Relaxed structures: SrMgAg

The outermost plane of Ag on both faces of a (100) film of SrMgAg was replaced by Cu, Pt or Au. The film has 12 atoms in its cell. They relaxed, at the in-plane lattice that an earlier step gave it.

A (100) film of SrMgAg, about 8 Å thick (on the ordered crystal's own axes), relaxed in PBEsol (GPAW):
12
Lattice="4.726 0 0 0 8.8686 0 0 0 20.2784" pbc="T T F"
Ag 1.182 0.672 6.843
Mg 3.545 8.386 7.368
Sr 3.545 2.832 7.884
Sr 1.182 6.207 8.443
Mg 1.182 0.634 9.534
Ag 3.545 7.875 10.111
Ag 1.182 3.441 10.167
Mg 3.545 5.068 10.744
Sr 3.545 1.772 11.836
Sr 1.182 7.267 12.394
Mg 1.182 3.951 12.91
Ag 3.545 5.106 13.435

A (100) film of SrMgAg, about 8 Å thick (on the ordered crystal's own axes), relaxed in r2SCAN (VASP):
12
Lattice="4.726 0 0 0 8.8686 0 0 0 20.2784" pbc="T T F"
Ag 1.182 0.656 6.76
Mg 3.545 8.382 7.348
Sr 3.545 2.85 7.824
Sr 1.182 6.196 8.441
Mg 1.182 0.644 9.469
Ag 3.545 7.877 10.099
Ag 1.182 3.443 10.18
Mg 3.545 5.078 10.81
Sr 3.545 1.762 11.837
Sr 1.182 7.284 12.454
Mg 1.182 3.948 12.93
Ag 3.545 5.09 13.518

A (100) film of SrMgAg, about 8 Å thick (on the ordered crystal's own axes), relaxed in LDA (SIESTA):
12
Lattice="4.726 0 0 0 8.8686 0 0 0 20.2784" pbc="T T F"
Ag 1.182 0.658 6.953
Mg 3.545 8.397 7.44
Sr 3.545 2.801 7.955
Sr 1.182 6.233 8.459
Mg 1.182 0.628 9.609
Ag 1.182 3.455 10.128
Ag 3.545 7.889 10.15
Mg 3.545 5.063 10.669
Sr 3.545 1.799 11.819
Sr 1.182 7.235 12.323
Mg 1.182 3.963 12.839
Ag 3.545 5.092 13.326

A (100) film of SrMgAg, about 8 Å thick (on the ordered crystal's own axes), with Cu for the outermost Ag, relaxed in PBEsol (GPAW):
12
Lattice="4.726 0 0 0 8.8686 0 0 0 19.6045" pbc="T T F"
Cu 1.182 0.558 6.746
Mg 3.545 8.437 7.036
Sr 3.545 2.785 7.556
Sr 1.182 6.266 8.051
Mg 1.182 0.651 9.271
Ag 1.182 3.474 9.798
Ag 3.545 7.909 9.806
Mg 3.545 5.086 10.333
Sr 3.545 1.832 11.553
Sr 1.182 7.219 12.048
Mg 1.182 4.002 12.569
Cu 3.545 4.992 12.859

A (100) film of SrMgAg, about 8 Å thick (on the ordered crystal's own axes), with Cu for the outermost Ag, relaxed in r2SCAN (VASP):
12
Lattice="4.726 0 0 0 8.8686 0 0 0 19.6045" pbc="T T F"
Cu 1.182 0.544 6.697
Mg 3.545 8.436 7.011
Sr 3.545 2.801 7.498
Sr 1.182 6.256 8.032
Mg 1.182 0.658 9.22
Ag 1.182 3.477 9.807
Ag 3.545 7.911 9.797
Mg 3.545 5.092 10.385
Sr 3.545 1.822 11.573
Sr 1.182 7.235 12.107
Mg 1.182 4.002 12.594
Cu 3.545 4.978 12.907

A (100) film of SrMgAg, about 8 Å thick (on the ordered crystal's own axes), with Cu for the outermost Ag, relaxed in LDA (SIESTA):
12
Lattice="4.726 0 0 0 8.8686 0 0 0 19.6045" pbc="T T F"
Cu 1.182 0.539 6.814
Mg 3.545 8.45 7.111
Sr 3.545 2.763 7.622
Sr 1.182 6.289 8.09
Mg 1.182 0.649 9.311
Ag 1.182 3.481 9.764
Ag 3.545 7.916 9.841
Mg 3.545 5.083 10.293
Sr 3.545 1.854 11.514
Sr 1.182 7.197 11.983
Mg 1.182 4.016 12.494
Cu 3.545 4.973 12.791

A (100) film of SrMgAg, about 8 Å thick (on the ordered crystal's own axes), with Pt for the outermost Ag, relaxed in PBEsol (GPAW):
12
Lattice="4.726 0 0 0 8.8686 0 0 0 19.6045" pbc="T T F"
Mg 3.545 8.428 6.252
Pt 1.182 0.43 6.968
Sr 3.545 2.513 7.598
Sr 1.182 6.479 7.883
Mg 1.182 0.722 9.496
Ag 3.545 8.033 9.713
Ag 1.182 3.599 9.891
Mg 3.545 5.156 10.109
Sr 3.545 2.045 11.721
Sr 1.182 6.948 12.006
Pt 3.545 4.864 12.636
Mg 1.182 3.993 13.352

A (100) film of SrMgAg, about 8 Å thick (on the ordered crystal's own axes), with Pt for the outermost Ag, relaxed in r2SCAN (VASP):
12
Lattice="4.726 0 0 0 8.8686 0 0 0 19.6045" pbc="T T F"
Mg 3.545 8.433 6.084
Pt 1.182 0.429 6.869
Sr 3.545 2.523 7.511
Sr 1.182 6.49 7.849
Mg 1.182 0.71 9.415
Ag 1.182 3.586 9.785
Ag 3.545 8.02 9.819
Mg 3.545 5.144 10.19
Sr 3.545 2.055 11.755
Sr 1.182 6.958 12.094
Pt 3.545 4.864 12.736
Mg 1.182 3.999 13.521

A (100) film of SrMgAg, about 8 Å thick (on the ordered crystal's own axes), with Pt for the outermost Ag, relaxed in LDA (SIESTA):
12
Lattice="4.726 0 0 0 8.8686 0 0 0 19.6045" pbc="T T F"
Mg 3.545 8.433 6.46
Pt 1.182 0.392 7.14
Sr 3.545 2.488 7.766
Sr 1.182 6.426 7.886
Ag 3.545 8.101 9.522
Mg 1.182 0.766 9.614
Mg 3.545 5.201 9.991
Ag 1.182 3.666 10.083
Sr 3.545 1.992 11.718
Sr 1.182 6.922 11.839
Pt 3.545 4.827 12.464
Mg 1.182 3.999 13.144

A (100) film of SrMgAg, about 8 Å thick (on the ordered crystal's own axes), with Au for the outermost Ag, relaxed in PBEsol (GPAW):
12
Lattice="4.726 0 0 0 8.8686 0 0 0 19.6045" pbc="T T F"
Mg 3.545 8.337 6.073
Au 1.182 0.49 6.789
Sr 3.545 2.576 7.601
Sr 1.182 6.437 7.914
Mg 1.182 0.729 9.431
Ag 1.182 3.602 9.85
Ag 3.545 8.036 9.755
Mg 3.545 5.163 10.174
Sr 3.545 2.003 11.691
Sr 1.182 7.01 12.004
Au 3.545 4.925 12.815
Mg 1.182 3.903 13.531

A (100) film of SrMgAg, about 8 Å thick (on the ordered crystal's own axes), with Au for the outermost Ag, relaxed in r2SCAN (VASP):
12
Lattice="4.726 0 0 0 8.8686 0 0 0 19.6045" pbc="T T F"
Mg 3.545 8.36 5.877
Au 1.182 0.467 6.727
Sr 3.545 2.566 7.544
Sr 1.182 6.446 7.865
Mg 1.182 0.724 9.393
Ag 1.182 3.609 9.796
Ag 3.545 8.043 9.808
Mg 3.545 5.159 10.211
Sr 3.545 2.011 11.739
Sr 1.182 7 12.061
Au 3.545 4.901 12.878
Mg 1.182 3.926 13.728
